Cubic Rb3TcH6 from first principles

This crystal was modelled from K3ReH6 (Fm-3m) by replacing K by Cs, then replacing Cs by Rb, then replacing Re by Tc.

Method
We optimised the atoms and lattice with plane-wave r2SCAN in VASP, keeping the symmetry. We then ran the hybrid HSEsol (VASP) on the result. For comparison we relaxed it with PBEsol (Quantum ESPRESSO) and the machine-learned potential PET-OMat-S.

Computing times, on virtual CPUs of a shared Intel Xeon server
Method | k-points | One run
r2SCAN (VASP) | 6×6×6 | not given
PBEsol (Quantum ESPRESSO) | 6×6×6 | 2.8 min on 1 CPU
TPSS (Quantum ESPRESSO) | 6×6×6 | 4.2 min on 2 CPUs
r2SCAN+SOC (VASP) | 6×6×6 | not given
HLE17 (VASP) | 6×6×6 | not given
HSEsol (VASP) | 3×3×3 | not given
PET-OMat-S | n/a | under 1 s on 1 CPU
PBEsol+DMFT (w2dynamics) | 8×8×8 | not given
One run is the wall time to compute the 10-atom cell from scratch, at fixed geometry with those k-points, plus any analysis of its bands, orbitals and charges, which differs between methods. DMFT's k-points and times are for primitive cells, which can have fewer atoms, and one run covers its bands and all the iterations of its loop.

HSEsol is HSE06's screened hybrid on PBEsol in place of PBE.

Properties
Property | r2SCAN | HSEsol | PBEsol | PET-OMat-S
Band gap (eV) | 0.00 | 0.57 | 0.00 | n/a
Formation energy (eV/atom) | −0.046 | n/a | −0.013 | −0.068
Volume per atom (Å³) | 17.55 | n/a | 17.05 | 18.21
Bulk modulus (GPa) | 24 | n/a | 23 | n/a
Shear modulus (GPa) | 14 | n/a | 14 | n/a
Debye temperature from elasticity (K) | 261 | n/a | 256 | n/a

It has no band gap in r2SCAN. The hybrid HSE06 in the program VASP has no result, as it failed a test of convergence. Dynamical mean-field theory (PBEsol+DMFT in w2dynamics; U = 4.2 eV and J = 0.58 eV on Tc d) describes the paramagnet at 600 K. Such results depend on U and J, and a gap is typically 0.6 eV off. The paramagnet is an insulator, whose states are 95% Tc d just below the gap and 91% just above. It has a gap of about 1.0 eV and unscreened d moments of up to 2.1 μB.

Stability
At 0 K, local-orbital AM05 in the program SIESTA finds it unstable, with imaginary vibration at the zone centre (down to 312i cm⁻¹).

Structure
The crystal is cubic (Fm-3m). Its primitive cell in fractional coordinates:
a, b, c = 6.284, 6.284, 6.284 Å; α, β, γ = 60°, 60°, 60°
H 0.6994 0.3006 0.3006
H 0.3006 0.6994 0.6994
H 0.3006 0.6994 0.3006
H 0.6994 0.3006 0.6994
H 0.3006 0.3006 0.6994
H 0.6994 0.6994 0.3006
Rb 0 0 0
Rb 0.25 0.25 0.25
Rb 0.75 0.75 0.75
Tc 0.5 0.5 0.5

Tc has 6 H at 1.77 Å.